Crystal record: La5CoSn (P4/mmm)

The starting structure is a calculated one from the Alexandria database (agm005802761).

VASP relaxed the cell in r2SCAN, with PBE PAW potentials (Co, Sn_d, La), a 450 eV cutoff, Gaussian smearing of 0.1 eV. That geometry also served for the hybrid HSE06 (VASP). A copy was also relaxed with PBEsol (VASP) and the machine-learned potential MACE-MPA-0.

Computing times, on virtual CPUs of a shared AMD EPYC server
Method | k-points | One run
r2SCAN (VASP) | 7×7×4 | not given
PBEsol (VASP) | 7×7×4 | not given
revTPSS (VASP) | 7×7×4 | not given
HSE06 (VASP) | 6×6×4 | not given
MACE-MPA-0 | n/a | under 1 s on 1 CPU
PBEsol+DMFT (w2dynamics) | 8×8×4 | 11 min on 8 CPUs
One run is the wall time to compute the 7-atom cell from scratch, at fixed geometry with those k-points, plus any analysis of its bands, orbitals and charges, which differs between methods. HSE06 (VASP) takes its exact exchange from every second k-point along each axis. DMFT's k-points and times are for primitive cells, which can have fewer atoms, and one run covers its bands and all the iterations of its loop.

The properties listed below are for a state with no moment on Co. Optical values are for the mean permittivity over polarisations, from direct transitions, broadened by 0.1 eV or more, and lack excitons, local fields and phonons. They have a k-mesh of their own (12×12×6), which can leave them a few per cent off. Free electrons have Gaussian fillings of 0.2 eV here, and an assumed damping of 0.1 eV. In tests on known metals, the reflectance of orange or red light was typically 5 points off, but up to 30 in coloured ones such as copper and gold. In tests on known crystals, the index and extinction at 193 nm were typically 0.1 off, and at times 0.6. HSE06 tends to make a metal's bands too wide and its moments too large, so a GGA is often nearer to measurement. The density of states is a broadened average over interpolated bands, and can be 20% or more from the value at the Fermi level itself.

The crystal is tetragonal, P4/mmm (No. 123), with a = 5.002 Å, c = 8.263 Å. Its sites are Co 1b (0, 0, 1/2); Sn 1c (1/2, 1/2, 0); La 1a (0, 0, 0), 4i (0, 1/2, 0.305).

Property | Method and value
Formation energy (eV/atom) | r2SCAN gives −0.281, PBEsol gives −0.286, MACE-MPA-0 gives −0.285
Volume per atom (Å³) | r2SCAN gives 29.53, PBEsol gives 27.94, MACE-MPA-0 gives 29.52
Reflectance at 589 nm (%) | r2SCAN gives 58.7, PBEsol gives 63.0
Refractive index at 589 nm | r2SCAN gives 2.82, PBEsol gives 2.81
Extinction coefficient at 193 nm | r2SCAN gives 2.11, PBEsol gives 2.12
Density of states at E_F (states/eV per atom) | r2SCAN gives 1.16, HSE06 gives 0.76, PBEsol gives 1.24

It has no band gap in r2SCAN. It has none in HSE06 either. PBEsol in the program GPAW has no result, as it didn't converge within the allowed steps. LDA in the program GPAW has no result, as it didn't converge within the allowed steps. Dynamical mean-field theory (PBEsol+DMFT in w2dynamics; U = 7.3 eV and J = 0.88 eV on Co d; no 4f states) describes the paramagnet at 600 K. Such results depend on U and J. The paramagnet is a Fermi liquid. It has a mass enhancement of 1.1 and no large unscreened d moment.

At 0 K, MACE-MPA-0 finds it unstable against strain.